In4NPAs2 (R3m)

This crystal was derived from Ga4NPAs2 (R3m; itself made from GaP by substitution) by replacing Ga by In.

The geometry is from PBE (VASP, 520 eV cutoff) under symmetry constraints. Values from the machine-learned potential PET-OMat-S follow a separate relaxation.

Computing times, on virtual CPUs of a shared server
Method | k-points | One run
PBE (VASP) | 10×10×10 | 3.3 min on 4 CPUs
PET-OMat-S | n/a | under 1 s on 1 CPU
One run is the wall time to compute the 8-atom cell from scratch, at fixed geometry with those k-points, plus any analysis of its bands, orbitals and charges, which differs between methods.

The density of states is a broadened average over interpolated bands, and can be 20% or more from the value at the Fermi level itself. The formation energy's elemental references include orthorhombic P.

The crystal is trigonal (R3m). Its primitive cell in extended XYZ format, in Å:
8
Lattice="-4.1355 0 0 2.0678 -3.5815 0 2.0678 1.1938 13.63" pbc="T T T"
N 0 -2.388 11.025
P 0 0 7.902
In 0 -2.388 13.205
In 0 0 10.495
In 2.068 -1.194 7.011
In 0 -2.388 3.295
As -2.068 -1.194 4.343
As 0 -2.388 0.651

Formation energy (eV/atom): PBE gives −0.004, PET-OMat-S gives −0.017
Volume per atom (Å³): PBE gives 25.23, PET-OMat-S gives 25.24
Bulk modulus (GPa): PET-OMat-S gives 58
Density of states at E_F (states/eV per atom): PBE gives 0.10

It has no band gap in PBE.

At 0 K, PET-OMat-S finds no imaginary vibration in a supercell of 32 atoms.